CaAgGa2Si (Imm2)

CaAgGa2Si was modelled from CaCuGa2Si (Imm2) by replacing Cu by Ag.

Method
r2SCAN: meta-GGA DFT (our DFT code), gave the structure
PBEsol: plane-wave DFT (our DFT code), relaxed for itself

Computing times, on virtual CPUs of a shared AMD EPYC server
Method | k-points | One run
r2SCAN (our DFT code) | 9×9×9 | 65 s on 1 CPU
PBEsol (our DFT code) | 9×9×9 | 42 s on 1 CPU
mBEEF (VASP) | 9×9×9 | not given
rSCAN (VASP) | 9×9×9 | not given
HSE12+SOC (our DFT code) | 7×7×7 | 2.8 min on 12 CPUs
HSE06 (our DFT code) | 7×7×7 | 48 s on 4 CPUs
One run is the wall time to compute the 5-atom cell from scratch, at fixed geometry with those k-points, plus any analysis of its bands, orbitals and charges, which differs between methods.

The plasma energy is the unscreened one, from the bands' slopes on the Fermi surface, which was sampled on a fine grid of its own, and not on the k-mesh. It is not the plasmon's energy, which is shifted by transitions between bands. Among metals that have been measured, Drude fits to optical data mostly come within 10% of such values for simple and noble metals. They are up to about 40% lower for transition metals and their compounds, and lower still for strongly correlated ones. The mean over directions is a root mean square. The resistivity is only the part that phonons cause in a perfect, ordered crystal, by the Boltzmann equation with harmonic phonons and no thermal expansion. In tests, half of 74 compounds measured 1.1 to 2 times r2SCAN's value, or 1.2 to 2.1 times PBEsol's, in part from their defects. A quarter measured more, carbides often several times as much, and a few about a third less than was computed. The mean over directions is the inverse of the mean conductivity, and is near a polycrystal's value.

Structure
The crystal is orthorhombic (Imm2). Its primitive cell in POSCAR format:
CaAgGa2Si
1.0
-4.1568 0 0
0 4.3102 0
2.0784 -2.1551 -5.3882
Si Ca Ag Ga
1 1 1 2
Direct
0.6088 0.6088 0.2176
0.9977 0.9977 0.9955
0.7391 0.2391 0.4782
0.3865 0.3865 0.7729
0.2493 0.7493 0.4986

Stability
At 0 K, r2SCAN finds no imaginary vibration in a supercell of 320 atoms.

Properties
Property | Method and value
Formation energy (eV/atom) | r2SCAN gives −0.355, PBEsol gives −0.369
Volume per atom (Å³) | r2SCAN gives 19.31, PBEsol gives 18.89
Resistivity from phonons at 300 K (mean over directions), in μΩ cm | r2SCAN gives 17.6, PBEsol gives 16.8
Drude plasma energy (mean over directions), in eV | r2SCAN gives 4.76, PBEsol gives 4.63

It has no band gap in r2SCAN. It has none in HSE12+SOC or HSE06 either.